Relaxed structures: Cd2Hg2ZnS5

In Cd2Hg2ZnS5, every Cd atom was replaced by Mg or Sn. Each began in the structure of Cd2Hg2ZnS5, and the atoms and the lattice relaxed within its symmetry.

Cd2Hg2ZnS5 (R3m), relaxed in r2SCAN:
{"group": "R3m", "cell": {"a": 4.091, "c": 50.582}, "sites": [["Cd", "3a", 0, 0, 0.0034], ["Cd", "3a", 0, 0, 0.797], ["Hg", "3a", 0, 0, 0.1994], ["Hg", "3a", 0, 0, 0.6019], ["S", "3a", 0, 0, 0.0537], ["S", "3a", 0, 0, 0.2496], ["S", "3a", 0, 0, 0.4459], ["S", "3a", 0, 0, 0.6522], ["S", "3a", 0, 0, 0.847], ["Zn", "3a", 0, 0, 0.4]]}

Cd2Hg2ZnS5 (R3m), relaxed in HISS+SOC:
{"group": "R3m", "cell": {"a": 4.07, "c": 50.121}, "sites": [["Cd", "3a", 0, 0, 0.0029], ["Cd", "3a", 0, 0, 0.7974], ["Hg", "3a", 0, 0, 0.1995], ["Hg", "3a", 0, 0, 0.6013], ["S", "3a", 0, 0, 0.0534], ["S", "3a", 0, 0, 0.2497], ["S", "3a", 0, 0, 0.4464], ["S", "3a", 0, 0, 0.6516], ["S", "3a", 0, 0, 0.8478], ["Zn", "3a", 0, 0, 0.4]]}

Mg2Hg2ZnS5 (R3m), relaxed in r2SCAN:
{"group": "R3m", "cell": {"a": 4.035, "c": 49.668}, "sites": [["Hg", "3a", 0, 0, 0.3967], ["Hg", "3a", 0, 0, 0.8013], ["Mg", "3a", 0, 0, 0.2042], ["Mg", "3a", 0, 0, 0.9967], ["S", "3a", 0, 0, 0.1549], ["S", "3a", 0, 0, 0.3454], ["S", "3a", 0, 0, 0.553], ["S", "3a", 0, 0, 0.7504], ["S", "3a", 0, 0, 0.9473], ["Zn", "3a", 0, 0, 0.6]]}

Mg2Hg2ZnS5 (R3m), relaxed in HISS+SOC:
{"group": "R3m", "cell": {"a": 4.02, "c": 49.223}, "sites": [["Hg", "3a", 0, 0, 0.1987], ["Hg", "3a", 0, 0, 0.6026], ["Mg", "3a", 0, 0, 0.0027], ["Mg", "3a", 0, 0, 0.7964], ["S", "3a", 0, 0, 0.0525], ["S", "3a", 0, 0, 0.2498], ["S", "3a", 0, 0, 0.4474], ["S", "3a", 0, 0, 0.6538], ["S", "3a", 0, 0, 0.8461], ["Zn", "3a", 0, 0, 0.4]]}

Sn2Hg2ZnS5 (R3m), unstable to distortion according to a learned potential, relaxed in PBEsol:
{"group": "R3m", "cell": {"a": 4.02, "c": 57.118}, "sites": [["Hg", "3a", 0, 0, 0.4024], ["Hg", "3a", 0, 0, 0.7966], ["S", "3a", 0, 0, 0.1454], ["S", "3a", 0, 0, 0.3559], ["S", "3a", 0, 0, 0.5576], ["S", "3a", 0, 0, 0.7506], ["S", "3a", 0, 0, 0.9427], ["Sn", "3a", 0, 0, 0.2002], ["Sn", "3a", 0, 0, 0.9986], ["Zn", "3a", 0, 0, 0.5999]]}

Sn2Hg2ZnS5 (R3m), unstable to distortion according to a learned potential, relaxed in HSE06:
{"group": "R3m", "cell": {"a": 4.055, "c": 59.025}, "sites": [["Hg", "3a", 0, 0, 0.2033], ["Hg", "3a", 0, 0, 0.5962], ["S", "3a", 0, 0, 0.0582], ["S", "3a", 0, 0, 0.2502], ["S", "3a", 0, 0, 0.443], ["S", "3a", 0, 0, 0.6439], ["S", "3a", 0, 0, 0.8565], ["Sn", "3a", 0, 0, 0.799], ["Sn", "3a", 0, 0, 0.9999], ["Zn", "3a", 0, 0, 0.4]]}

Sn2Hg2ZnS5 (R3m), unstable to distortion according to a learned potential, relaxed in HISS+SOC:
{"group": "R3m", "cell": {"a": 4.017, "c": 59.415}, "sites": [["Hg", "3a", 0, 0, 0.4046], ["Hg", "3a", 0, 0, 0.7965], ["S", "3a", 0, 0, 0.1421], ["S", "3a", 0, 0, 0.3568], ["S", "3a", 0, 0, 0.557], ["S", "3a", 0, 0, 0.7495], ["S", "3a", 0, 0, 0.9412], ["Sn", "3a", 0, 0, 0.001], ["Sn", "3a", 0, 0, 0.2013], ["Zn", "3a", 0, 0, 0.6001]]}

Mg2Hg2ZnS5 (R3m), held on the lattice of Cd2Hg2ZnS5, relaxed in r2SCAN:
{"group": "R3m", "cell": {"a": 4.091, "c": 50.578}, "sites": [["Hg", "3a", 0, 0, 0.3969], ["Hg", "3a", 0, 0, 0.8013], ["Mg", "3a", 0, 0, 0.204], ["Mg", "3a", 0, 0, 0.9968], ["S", "3a", 0, 0, 0.1547], ["S", "3a", 0, 0, 0.3457], ["S", "3a", 0, 0, 0.553], ["S", "3a", 0, 0, 0.7504], ["S", "3a", 0, 0, 0.9474], ["Zn", "3a", 0, 0, 0.5997]]}

Mg2Hg2ZnS5 (R3m), held on the lattice of Cd2Hg2ZnS5, relaxed in PBEsol:
{"group": "R3m", "cell": {"a": 4.059, "c": 50.09}, "sites": [["Hg", "3a", 0, 0, 0.3972], ["Hg", "3a", 0, 0, 0.8012], ["Mg", "3a", 0, 0, 0.2038], ["Mg", "3a", 0, 0, 0.997], ["S", "3a", 0, 0, 0.1542], ["S", "3a", 0, 0, 0.3461], ["S", "3a", 0, 0, 0.5531], ["S", "3a", 0, 0, 0.7504], ["S", "3a", 0, 0, 0.9473], ["Zn", "3a", 0, 0, 0.5999]]}

Mg2Hg2ZnS5 (R3m), held on the lattice of Cd2Hg2ZnS5, relaxed in HSE06:
{"group": "R3m", "cell": {"a": 4.103, "c": 50.525}, "sites": [["Hg", "3a", 0, 0, 0.1986], ["Hg", "3a", 0, 0, 0.6027], ["Mg", "3a", 0, 0, 0.0029], ["Mg", "3a", 0, 0, 0.7964], ["S", "3a", 0, 0, 0.0524], ["S", "3a", 0, 0, 0.2497], ["S", "3a", 0, 0, 0.4473], ["S", "3a", 0, 0, 0.6539], ["S", "3a", 0, 0, 0.8458], ["Zn", "3a", 0, 0, 0.4003]]}

Mg2Hg2ZnS5 (R3m), held on the lattice of Cd2Hg2ZnS5, relaxed in HISS+SOC:
{"group": "R3m", "cell": {"a": 4.07, "c": 50.115}, "sites": [["Hg", "3a", 0, 0, 0.3976], ["Hg", "3a", 0, 0, 0.8012], ["Mg", "3a", 0, 0, 0.2033], ["Mg", "3a", 0, 0, 0.9973], ["S", "3a", 0, 0, 0.1537], ["S", "3a", 0, 0, 0.3466], ["S", "3a", 0, 0, 0.5526], ["S", "3a", 0, 0, 0.7503], ["S", "3a", 0, 0, 0.9476], ["Zn", "3a", 0, 0, 0.5998]]}
